GaAlB4As6 (Cm)

GaAlB4As6 was built from GaAl5As6 (Cm; itself made from AlAs by substitution) by replacing 80% of the Al by B in an ordered pattern.

Method
GPAW relaxed the cell in PBE, with GPAW's PBE PAW data sets, plane waves to 450 eV, Gaussian smearing of 0.02 eV. That geometry also served for the hybrid HSE06@PBE (GPAW). A copy was also relaxed with the machine-learned potential PET-OMat-S.

Computing times, on virtual CPUs of a shared server
Method | k-points | One run
PBE (GPAW) | 6×6×3 | 1.8 min on 2 CPUs
HSE06@PBE (GPAW) | 4×4×2 | 3.9 min on 2 CPUs
PET-OMat-S | n/a | under 1 s on 1 CPU
One run is the wall time to compute the 12-atom cell from scratch, at fixed geometry with those k-points, plus any analysis of its bands, orbitals and charges, which differs between methods.

Structure
The crystal is monoclinic (Cm). Its primitive cell in fractional coordinates:
a, b, c = 3.578, 7.031, 8.638 Å; α, β, γ = 105.07°, 90°, 104.74°
B 0.4391 0.8783 0.8941
B 0.789 0.578 0.5601
B 0.378 0.756 0.2666
B 0.7287 0.4574 0.939
Al 0.0551 0.1101 0.6141
Ga 0.1122 0.2244 0.2197
As 0.5711 0.1423 0.8012
As 0.202 0.404 0.5059
As 0.8902 0.7804 0.4095
As 0.4917 0.9835 0.1443
As 0.245 0.4901 0.0789
As 0.8498 0.6996 0.8145

Stability
At 0 K, PET-OMat-S finds no imaginary vibration in a supercell of 24 atoms. Its PBE energy of mixing from GaAl5As6 and GaB5As6 in the Cm structure is +60 meV/atom.

Properties
Band gap (eV): PBE gives 0.32, HSE06@PBE gives 0.99
Formation energy (eV/atom): PBE gives 0.018, PET-OMat-S gives 0.015
Volume per atom (Å³): PBE gives 16.86, PET-OMat-S gives 16.89
Bulk modulus (GPa): PET-OMat-S gives 100
Harmonic-mean electron mass (m_e): PBE gives 0.348
Harmonic-mean hole mass (m_e): PBE gives 0.25

In PBE the gap is direct; the valence edge is mainly As p.